Relaxed structures: Si5C2Ge3

Hydrostatic pressure was applied to Si5C2Ge3. The atoms and the lattice relaxed at each pressure.

Si5C2Ge3 (R3m), relaxed in optPBE-vdW (VASP):
{"group": "R3m", "cell": {"a": 3.625, "c": 45.245}, "sites": [["C", "3a", 0, 0, 0.4471], ["C", "3a", 0, 0, 0.6509], ["Ge", "3a", 0, 0, 0.0496], ["Ge", "3a", 0, 0, 0.2534], ["Ge", "3a", 0, 0, 0.8458], ["Si", "3a", 0, 0, 0.2006], ["Si", "3a", 0, 0, 0.4046], ["Si", "3a", 0, 0, 0.6086], ["Si", "3a", 0, 0, 0.7926], ["Si", "3a", 0, 0, 0.9967]]}

Si5C2Ge3 (R3m), relaxed in LDA (VASP):
{"group": "R3m", "cell": {"a": 3.538, "c": 44.948}, "sites": [["C", "3a", 0, 0, 0.4474], ["C", "3a", 0, 0, 0.6514], ["Ge", "3a", 0, 0, 0.049], ["Ge", "3a", 0, 0, 0.2531], ["Ge", "3a", 0, 0, 0.8451], ["Si", "3a", 0, 0, 0.2009], ["Si", "3a", 0, 0, 0.4052], ["Si", "3a", 0, 0, 0.6092], ["Si", "3a", 0, 0, 0.7923], ["Si", "3a", 0, 0, 0.9964]]}

Si5C2Ge3 (R3m), relaxed in r2SCAN+SOC (our DFT code):
{"group": "R3m", "cell": {"a": 3.579, "c": 44.804}, "sites": [["C", "3a", 0, 0, 0.4472], ["C", "3a", 0, 0, 0.651], ["Ge", "3a", 0, 0, 0.0495], ["Ge", "3a", 0, 0, 0.2533], ["Ge", "3a", 0, 0, 0.8457], ["Si", "3a", 0, 0, 0.2006], ["Si", "3a", 0, 0, 0.4046], ["Si", "3a", 0, 0, 0.6086], ["Si", "3a", 0, 0, 0.7927], ["Si", "3a", 0, 0, 0.9968]]}

Si5C2Ge3 (R3m), relaxed in HSE06 (our DFT code):
{"group": "R3m", "cell": {"a": 3.577, "c": 44.81}, "sites": [["C", "3a", 0, 0, 0.349], ["C", "3a", 0, 0, 0.5529], ["Ge", "3a", 0, 0, 0.1543], ["Ge", "3a", 0, 0, 0.7466], ["Ge", "3a", 0, 0, 0.9505], ["Si", "3a", 0, 0, 0.0033], ["Si", "3a", 0, 0, 0.2073], ["Si", "3a", 0, 0, 0.3914], ["Si", "3a", 0, 0, 0.5954], ["Si", "3a", 0, 0, 0.7994]]}

Si5C2Ge3 (R3m), relaxed in HSE12s (our DFT code):
{"group": "R3m", "cell": {"a": 3.57, "c": 44.765}, "sites": [["C", "3a", 0, 0, 0.349], ["C", "3a", 0, 0, 0.5529], ["Ge", "3a", 0, 0, 0.1543], ["Ge", "3a", 0, 0, 0.7466], ["Ge", "3a", 0, 0, 0.9505], ["Si", "3a", 0, 0, 0.0033], ["Si", "3a", 0, 0, 0.2074], ["Si", "3a", 0, 0, 0.3914], ["Si", "3a", 0, 0, 0.5953], ["Si", "3a", 0, 0, 0.7994]]}

Si5C2Ge3 (R3m), at 2 GPa, relaxed in r2SCAN (our DFT code):
{"group": "R3m", "cell": {"a": 3.552, "c": 44.627}, "sites": [["C", "3a", 0, 0, 0.4473], ["C", "3a", 0, 0, 0.6512], ["Ge", "3a", 0, 0, 0.0494], ["Ge", "3a", 0, 0, 0.2532], ["Ge", "3a", 0, 0, 0.8455], ["Si", "3a", 0, 0, 0.2007], ["Si", "3a", 0, 0, 0.4047], ["Si", "3a", 0, 0, 0.6087], ["Si", "3a", 0, 0, 0.7926], ["Si", "3a", 0, 0, 0.9967]]}

Si5C2Ge3 (R3m), at 2 GPa, relaxed in PBEsol (our DFT code):
{"group": "R3m", "cell": {"a": 3.511, "c": 44.95}, "sites": [["C", "3a", 0, 0, 0.3485], ["C", "3a", 0, 0, 0.5524], ["Ge", "3a", 0, 0, 0.1551], ["Ge", "3a", 0, 0, 0.747], ["Ge", "3a", 0, 0, 0.9513], ["Si", "3a", 0, 0, 0.0037], ["Si", "3a", 0, 0, 0.2077], ["Si", "3a", 0, 0, 0.3907], ["Si", "3a", 0, 0, 0.5946], ["Si", "3a", 0, 0, 0.799]]}

Si5C2Ge3 (R3m), at 2 GPa, relaxed in optPBE-vdW (VASP):
{"group": "R3m", "cell": {"a": 3.593, "c": 45.032}, "sites": [["C", "3a", 0, 0, 0.3489], ["C", "3a", 0, 0, 0.5528], ["Ge", "3a", 0, 0, 0.1544], ["Ge", "3a", 0, 0, 0.7467], ["Ge", "3a", 0, 0, 0.9505], ["Si", "3a", 0, 0, 0.0033], ["Si", "3a", 0, 0, 0.2075], ["Si", "3a", 0, 0, 0.3912], ["Si", "3a", 0, 0, 0.5953], ["Si", "3a", 0, 0, 0.7993]]}

Si5C2Ge3 (R3m), at 2 GPa, relaxed in r2SCAN+SOC (our DFT code):
{"group": "R3m", "cell": {"a": 3.552, "c": 44.627}, "sites": [["C", "3a", 0, 0, 0.3488], ["C", "3a", 0, 0, 0.5527], ["Ge", "3a", 0, 0, 0.1545], ["Ge", "3a", 0, 0, 0.7468], ["Ge", "3a", 0, 0, 0.9506], ["Si", "3a", 0, 0, 0.0033], ["Si", "3a", 0, 0, 0.2074], ["Si", "3a", 0, 0, 0.3913], ["Si", "3a", 0, 0, 0.5953], ["Si", "3a", 0, 0, 0.7993]]}

Si5C2Ge3 (R3m), at 2 GPa, relaxed in HSE06 (our DFT code):
{"group": "R3m", "cell": {"a": 3.55, "c": 44.64}, "sites": [["C", "3a", 0, 0, 0.4472], ["C", "3a", 0, 0, 0.6512], ["Ge", "3a", 0, 0, 0.0494], ["Ge", "3a", 0, 0, 0.2532], ["Ge", "3a", 0, 0, 0.8455], ["Si", "3a", 0, 0, 0.2007], ["Si", "3a", 0, 0, 0.4047], ["Si", "3a", 0, 0, 0.6087], ["Si", "3a", 0, 0, 0.7926], ["Si", "3a", 0, 0, 0.9967]]}

Si5C2Ge3 (R3m), at 2 GPa, relaxed in HSE12s (our DFT code):
{"group": "R3m", "cell": {"a": 3.543, "c": 44.605}, "sites": [["C", "3a", 0, 0, 0.3488], ["C", "3a", 0, 0, 0.5528], ["Ge", "3a", 0, 0, 0.1545], ["Ge", "3a", 0, 0, 0.7468], ["Ge", "3a", 0, 0, 0.9506], ["Si", "3a", 0, 0, 0.0033], ["Si", "3a", 0, 0, 0.2074], ["Si", "3a", 0, 0, 0.3912], ["Si", "3a", 0, 0, 0.5952], ["Si", "3a", 0, 0, 0.7993]]}

Si5C2Ge3 (R3m), at 2 GPa, relaxed in LDA (CP2K):
{"group": "R3m", "cell": {"a": 3.49, "c": 44.363}, "sites": [["C", "3a", 0, 0, 0.4474], ["C", "3a", 0, 0, 0.6513], ["Ge", "3a", 0, 0, 0.0491], ["Ge", "3a", 0, 0, 0.2531], ["Ge", "3a", 0, 0, 0.8453], ["Si", "3a", 0, 0, 0.2009], ["Si", "3a", 0, 0, 0.405], ["Si", "3a", 0, 0, 0.609], ["Si", "3a", 0, 0, 0.7925], ["Si", "3a", 0, 0, 0.9965]]}

Si5C2Ge3 (R3m), at 4 GPa, relaxed in r2SCAN (our DFT code):
{"group": "R3m", "cell": {"a": 3.526, "c": 44.473}, "sites": [["C", "3a", 0, 0, 0.3487], ["C", "3a", 0, 0, 0.5526], ["Ge", "3a", 0, 0, 0.1547], ["Ge", "3a", 0, 0, 0.7469], ["Ge", "3a", 0, 0, 0.9508], ["Si", "3a", 0, 0, 0.0033], ["Si", "3a", 0, 0, 0.2074], ["Si", "3a", 0, 0, 0.3911], ["Si", "3a", 0, 0, 0.5952], ["Si", "3a", 0, 0, 0.7992]]}

Si5C2Ge3 (R3m), at 4 GPa, relaxed in PBEsol (our DFT code):
{"group": "R3m", "cell": {"a": 3.481, "c": 44.853}, "sites": [["C", "3a", 0, 0, 0.4477], ["C", "3a", 0, 0, 0.6517], ["Ge", "3a", 0, 0, 0.0485], ["Ge", "3a", 0, 0, 0.2528], ["Ge", "3a", 0, 0, 0.8446], ["Si", "3a", 0, 0, 0.2011], ["Si", "3a", 0, 0, 0.4055], ["Si", "3a", 0, 0, 0.6095], ["Si", "3a", 0, 0, 0.7922], ["Si", "3a", 0, 0, 0.9962]]}

Si5C2Ge3 (R3m), at 4 GPa, relaxed in optPBE-vdW (VASP):
{"group": "R3m", "cell": {"a": 3.564, "c": 44.848}, "sites": [["C", "3a", 0, 0, 0.4473], ["C", "3a", 0, 0, 0.6513], ["Ge", "3a", 0, 0, 0.0493], ["Ge", "3a", 0, 0, 0.2532], ["Ge", "3a", 0, 0, 0.8454], ["Si", "3a", 0, 0, 0.2008], ["Si", "3a", 0, 0, 0.4048], ["Si", "3a", 0, 0, 0.6089], ["Si", "3a", 0, 0, 0.7925], ["Si", "3a", 0, 0, 0.9966]]}

Si5C2Ge3 (R3m), at 4 GPa, relaxed in r2SCAN+SOC (our DFT code):
{"group": "R3m", "cell": {"a": 3.526, "c": 44.471}, "sites": [["C", "3a", 0, 0, 0.4474], ["C", "3a", 0, 0, 0.6513], ["Ge", "3a", 0, 0, 0.0492], ["Ge", "3a", 0, 0, 0.2531], ["Ge", "3a", 0, 0, 0.8453], ["Si", "3a", 0, 0, 0.2008], ["Si", "3a", 0, 0, 0.4048], ["Si", "3a", 0, 0, 0.6089], ["Si", "3a", 0, 0, 0.7926], ["Si", "3a", 0, 0, 0.9967]]}

Si5C2Ge3 (R3m), at 4 GPa, relaxed in HSE06 (our DFT code):
{"group": "R3m", "cell": {"a": 3.523, "c": 44.497}, "sites": [["C", "3a", 0, 0, 0.4474], ["C", "3a", 0, 0, 0.6513], ["Ge", "3a", 0, 0, 0.0492], ["Ge", "3a", 0, 0, 0.2531], ["Ge", "3a", 0, 0, 0.8453], ["Si", "3a", 0, 0, 0.2008], ["Si", "3a", 0, 0, 0.4048], ["Si", "3a", 0, 0, 0.6089], ["Si", "3a", 0, 0, 0.7925], ["Si", "3a", 0, 0, 0.9966]]}

Si5C2Ge3 (R3m), at 4 GPa, relaxed in HSE12s (our DFT code):
{"group": "R3m", "cell": {"a": 3.517, "c": 44.464}, "sites": [["C", "3a", 0, 0, 0.4473], ["C", "3a", 0, 0, 0.6513], ["Ge", "3a", 0, 0, 0.0492], ["Ge", "3a", 0, 0, 0.2531], ["Ge", "3a", 0, 0, 0.8453], ["Si", "3a", 0, 0, 0.2008], ["Si", "3a", 0, 0, 0.4049], ["Si", "3a", 0, 0, 0.609], ["Si", "3a", 0, 0, 0.7925], ["Si", "3a", 0, 0, 0.9966]]}

Si5C2Ge3 (R3m), at 4 GPa, relaxed in LDA (CP2K):
{"group": "R3m", "cell": {"a": 3.461, "c": 44.281}, "sites": [["C", "3a", 0, 0, 0.3486], ["C", "3a", 0, 0, 0.5525], ["Ge", "3a", 0, 0, 0.1549], ["Ge", "3a", 0, 0, 0.7471], ["Ge", "3a", 0, 0, 0.9512], ["Si", "3a", 0, 0, 0.0036], ["Si", "3a", 0, 0, 0.2075], ["Si", "3a", 0, 0, 0.3909], ["Si", "3a", 0, 0, 0.5948], ["Si", "3a", 0, 0, 0.799]]}

Si5C2Ge3 (R3m), at 6 GPa, relaxed in r2SCAN (our DFT code):
{"group": "R3m", "cell": {"a": 3.501, "c": 44.345}, "sites": [["C", "3a", 0, 0, 0.3486], ["C", "3a", 0, 0, 0.5525], ["Ge", "3a", 0, 0, 0.1548], ["Ge", "3a", 0, 0, 0.747], ["Ge", "3a", 0, 0, 0.9509], ["Si", "3a", 0, 0, 0.0033], ["Si", "3a", 0, 0, 0.2075], ["Si", "3a", 0, 0, 0.391], ["Si", "3a", 0, 0, 0.5951], ["Si", "3a", 0, 0, 0.7992]]}

Si5C2Ge3 (R3m), at 6 GPa, relaxed in PBEsol (our DFT code):
{"group": "R3m", "cell": {"a": 3.456, "c": 44.734}, "sites": [["C", "3a", 0, 0, 0.4477], ["C", "3a", 0, 0, 0.6518], ["Ge", "3a", 0, 0, 0.0484], ["Ge", "3a", 0, 0, 0.2527], ["Ge", "3a", 0, 0, 0.8444], ["Si", "3a", 0, 0, 0.2012], ["Si", "3a", 0, 0, 0.4056], ["Si", "3a", 0, 0, 0.6097], ["Si", "3a", 0, 0, 0.7922], ["Si", "3a", 0, 0, 0.9962]]}

Si5C2Ge3 (R3m), at 6 GPa, relaxed in optPBE-vdW (VASP):
{"group": "R3m", "cell": {"a": 3.536, "c": 44.687}, "sites": [["C", "3a", 0, 0, 0.3486], ["C", "3a", 0, 0, 0.5526], ["Ge", "3a", 0, 0, 0.1548], ["Ge", "3a", 0, 0, 0.7469], ["Ge", "3a", 0, 0, 0.9509], ["Si", "3a", 0, 0, 0.0034], ["Si", "3a", 0, 0, 0.2076], ["Si", "3a", 0, 0, 0.391], ["Si", "3a", 0, 0, 0.5951], ["Si", "3a", 0, 0, 0.7992]]}

Si5C2Ge3 (R3m), at 6 GPa, relaxed in r2SCAN+SOC (our DFT code):
{"group": "R3m", "cell": {"a": 3.501, "c": 44.34}, "sites": [["C", "3a", 0, 0, 0.4475], ["C", "3a", 0, 0, 0.6514], ["Ge", "3a", 0, 0, 0.0491], ["Ge", "3a", 0, 0, 0.253], ["Ge", "3a", 0, 0, 0.8452], ["Si", "3a", 0, 0, 0.2008], ["Si", "3a", 0, 0, 0.4049], ["Si", "3a", 0, 0, 0.609], ["Si", "3a", 0, 0, 0.7925], ["Si", "3a", 0, 0, 0.9967]]}

Si5C2Ge3 (R3m), at 6 GPa, relaxed in HSE06 (our DFT code):
{"group": "R3m", "cell": {"a": 3.498, "c": 44.37}, "sites": [["C", "3a", 0, 0, 0.4475], ["C", "3a", 0, 0, 0.6515], ["Ge", "3a", 0, 0, 0.0491], ["Ge", "3a", 0, 0, 0.253], ["Ge", "3a", 0, 0, 0.8451], ["Si", "3a", 0, 0, 0.2008], ["Si", "3a", 0, 0, 0.4049], ["Si", "3a", 0, 0, 0.6091], ["Si", "3a", 0, 0, 0.7924], ["Si", "3a", 0, 0, 0.9966]]}

Si5C2Ge3 (R3m), at 6 GPa, relaxed in HSE12s (our DFT code):
{"group": "R3m", "cell": {"a": 3.493, "c": 44.345}, "sites": [["C", "3a", 0, 0, 0.4474], ["C", "3a", 0, 0, 0.6515], ["Ge", "3a", 0, 0, 0.0491], ["Ge", "3a", 0, 0, 0.253], ["Ge", "3a", 0, 0, 0.8451], ["Si", "3a", 0, 0, 0.2009], ["Si", "3a", 0, 0, 0.405], ["Si", "3a", 0, 0, 0.6091], ["Si", "3a", 0, 0, 0.7924], ["Si", "3a", 0, 0, 0.9966]]}

Si5C2Ge3 (R3m), at 6 GPa, relaxed in LDA (CP2K):
{"group": "R3m", "cell": {"a": 3.434, "c": 44.209}, "sites": [["C", "3a", 0, 0, 0.3484], ["C", "3a", 0, 0, 0.5524], ["Ge", "3a", 0, 0, 0.1552], ["Ge", "3a", 0, 0, 0.7472], ["Ge", "3a", 0, 0, 0.9514], ["Si", "3a", 0, 0, 0.0036], ["Si", "3a", 0, 0, 0.2076], ["Si", "3a", 0, 0, 0.3907], ["Si", "3a", 0, 0, 0.5946], ["Si", "3a", 0, 0, 0.7989]]}

Si5C2Ge3 (R3m), at 8 GPa, relaxed in r2SCAN (our DFT code):
{"group": "R3m", "cell": {"a": 3.478, "c": 44.228}, "sites": [["C", "3a", 0, 0, 0.4476], ["C", "3a", 0, 0, 0.6515], ["Ge", "3a", 0, 0, 0.0489], ["Ge", "3a", 0, 0, 0.2529], ["Ge", "3a", 0, 0, 0.845], ["Si", "3a", 0, 0, 0.2009], ["Si", "3a", 0, 0, 0.405], ["Si", "3a", 0, 0, 0.6091], ["Si", "3a", 0, 0, 0.7925], ["Si", "3a", 0, 0, 0.9966]]}

Si5C2Ge3 (R3m), at 8 GPa, relaxed in PBEsol (our DFT code):
{"group": "R3m", "cell": {"a": 3.431, "c": 44.639}, "sites": [["C", "3a", 0, 0, 0.3481], ["C", "3a", 0, 0, 0.5522], ["Ge", "3a", 0, 0, 0.1558], ["Ge", "3a", 0, 0, 0.7474], ["Ge", "3a", 0, 0, 0.9518], ["Si", "3a", 0, 0, 0.0038], ["Si", "3a", 0, 0, 0.2079], ["Si", "3a", 0, 0, 0.3902], ["Si", "3a", 0, 0, 0.5943], ["Si", "3a", 0, 0, 0.7987]]}

Si5C2Ge3 (R3m), at 8 GPa, relaxed in optPBE-vdW (VASP):
{"group": "R3m", "cell": {"a": 3.51, "c": 44.56}, "sites": [["C", "3a", 0, 0, 0.3485], ["C", "3a", 0, 0, 0.5525], ["Ge", "3a", 0, 0, 0.155], ["Ge", "3a", 0, 0, 0.747], ["Ge", "3a", 0, 0, 0.951], ["Si", "3a", 0, 0, 0.0034], ["Si", "3a", 0, 0, 0.2076], ["Si", "3a", 0, 0, 0.3909], ["Si", "3a", 0, 0, 0.595], ["Si", "3a", 0, 0, 0.7991]]}

Si5C2Ge3 (R3m), at 8 GPa, relaxed in LDA (VASP):
{"group": "R3m", "cell": {"a": 3.426, "c": 44.576}, "sites": [["C", "3a", 0, 0, 0.4478], ["C", "3a", 0, 0, 0.6519], ["Ge", "3a", 0, 0, 0.0482], ["Ge", "3a", 0, 0, 0.2527], ["Ge", "3a", 0, 0, 0.8442], ["Si", "3a", 0, 0, 0.2013], ["Si", "3a", 0, 0, 0.4058], ["Si", "3a", 0, 0, 0.6099], ["Si", "3a", 0, 0, 0.7921], ["Si", "3a", 0, 0, 0.9962]]}

Si5C2Ge3 (R3m), at 8 GPa, relaxed in r2SCAN+SOC (our DFT code):
{"group": "R3m", "cell": {"a": 3.478, "c": 44.227}, "sites": [["C", "3a", 0, 0, 0.4476], ["C", "3a", 0, 0, 0.6515], ["Ge", "3a", 0, 0, 0.0489], ["Ge", "3a", 0, 0, 0.2529], ["Ge", "3a", 0, 0, 0.845], ["Si", "3a", 0, 0, 0.2009], ["Si", "3a", 0, 0, 0.405], ["Si", "3a", 0, 0, 0.6091], ["Si", "3a", 0, 0, 0.7925], ["Si", "3a", 0, 0, 0.9966]]}

Si5C2Ge3 (R3m), at 8 GPa, relaxed in HSE06 (our DFT code):
{"group": "R3m", "cell": {"a": 3.473, "c": 44.279}, "sites": [["C", "3a", 0, 0, 0.4475], ["C", "3a", 0, 0, 0.6516], ["Ge", "3a", 0, 0, 0.0489], ["Ge", "3a", 0, 0, 0.2529], ["Ge", "3a", 0, 0, 0.8449], ["Si", "3a", 0, 0, 0.2009], ["Si", "3a", 0, 0, 0.4051], ["Si", "3a", 0, 0, 0.6093], ["Si", "3a", 0, 0, 0.7923], ["Si", "3a", 0, 0, 0.9966]]}

Si5C2Ge3 (R3m), at 8 GPa, relaxed in HSE12s (our DFT code):
{"group": "R3m", "cell": {"a": 3.468, "c": 44.258}, "sites": [["C", "3a", 0, 0, 0.4475], ["C", "3a", 0, 0, 0.6516], ["Ge", "3a", 0, 0, 0.0489], ["Ge", "3a", 0, 0, 0.2529], ["Ge", "3a", 0, 0, 0.8449], ["Si", "3a", 0, 0, 0.2009], ["Si", "3a", 0, 0, 0.4051], ["Si", "3a", 0, 0, 0.6093], ["Si", "3a", 0, 0, 0.7923], ["Si", "3a", 0, 0, 0.9966]]}
